Relaxed structures: TaNb2WO8

In TaNb2WO8, every Nb atom was replaced by V, Hf or Ir. Each began in the structure of TaNb2WO8, and the atoms and the lattice relaxed within its symmetry.

TaV2WO8 (Cmm2), held on the lattice of TaNb2WO8, spin-polarized, relaxed in PBEsol:
{"group": "Cmm2", "cell": {"a": 6.945, "b": 6.975, "c": 5.706}, "sites": [["O", "4d", 0.2026, 0.5, 0.4984], ["O", "4d", 0.2096, 0.5, 0.9975], ["O", "4e", 0, 0.2003, 0.2417], ["O", "4e", 0, 0.2117, 0.752], ["Ta", "2b", 0, 0.5, 0.2601], ["V", "2a", 0, 0, 0.5305], ["V", "2b", 0, 0.5, 0.7486], ["W", "2a", 0, 0, 0.9815]]}
